Ni2AgInSb (P3m1)

This crystal was modelled from Ni2CuInSb (P3m1; itself made from Ni3InSb by substitution) by replacing Cu by Ag.

How was it computed?
The geometry is from PBEsol (VASP, 500 eV cutoff) under symmetry constraints. Values from the machine-learned potential MACE-MPA-0 follow a separate relaxation.

Computing times, on virtual CPUs of a shared server
Method | k-points | One run
PBEsol (VASP) | 10×10×7 | 75 s on 1 CPU
MACE-MPA-0 | n/a | under 1 s on 1 CPU
One run is the wall time to compute the 5-atom cell from scratch, at fixed geometry with those k-points, plus any analysis of its bands, orbitals and charges, which differs between methods.

The density of states is a broadened average over interpolated bands, and can be 20% or more from the value at the Fermi level itself. The properties listed below are for a state with no moment on Ni.

What does the calculation predict?
Method | Formation energy (eV/atom) | Volume per atom (Å³) | Bulk modulus (GPa) | Density of states at E_F (states/eV per atom)
PBEsol | −0.146 | 16.69 | n/a | 0.36
MACE-MPA-0 | −0.105 | 17.55 | 91 | n/a

It has no band gap in PBEsol, and the states at the Fermi level are mainly Ni d.

What is known of its stability?
At 0 K, MACE-MPA-0 finds no imaginary vibration in a supercell of 40 atoms.

Where are the atoms?
Trigonal, P3m1 (No. 156), with a = 4.216 Å, c = 5.421 Å
Ni 1b (1/3, 2/3, 0.730), 1a (0, 0, 0.485)
Ag 1b (1/3, 2/3, 0.231)
In 1a (0, 0, 0.983)
Sb 1c (2/3, 1/3, 0.570)